Crystal record: La2AlRu3 (R-3m)

This crystal was derived from LaRu2 (Fd-3m) by replacing 25% of the Ru by Al in an ordered pattern.

The geometry is from PBE (VASP, 450 eV cutoff) under symmetry constraints. Values from the machine-learned potential PET-OMat-S follow a separate relaxation.

Computing times, on virtual CPUs of a shared server
Method | k-points | One run
PBE (VASP) | 8×8×8 | 2.4 min on 1 CPU
PET-OMat-S | n/a | under 1 s on 1 CPU
One run is the wall time to compute the 6-atom cell from scratch, at fixed geometry with those k-points, plus any analysis of its bands, orbitals and charges, which differs between methods.

The density of states is a broadened average over interpolated bands, and can be 20% or more from the value at the Fermi level itself.

The crystal is trigonal (R-3m). Its primitive cell in JSON:
{"lattice_angstrom": [[0.0, 4.0182, 4.0182], [4.0182, 0.0, 4.0182], [3.7252, 3.7252, 0.293]], "species": ["Al", "Ru", "Ru", "Ru", "La", "La"], "fractional": [[0.125, 0.125, 0.625], [0.125, 0.625, 0.125], [0.125, 0.125, 0.125], [0.625, 0.125, 0.125], [0.7546, 0.7546, 0.7363], [0.4954, 0.4954, 0.5137]]}

At 0 K, PET-OMat-S finds it unstable, with imaginary vibration at the zone centre (down to 47i cm⁻¹). Its PBE energy of mixing from LaRu2 and LaAl2 in the Fd-3m structure is −107 meV/atom.

Method | Formation energy (eV/atom) | Volume per atom (Å³) | Density of states within 0.4 eV of E_F (states/eV per atom)
PBE | −0.305 | 19.26 | 1.08
PET-OMat-S | −0.294 | 19.26 | n/a

It has no band gap in PBE, and the states at the Fermi level are mainly Ru d.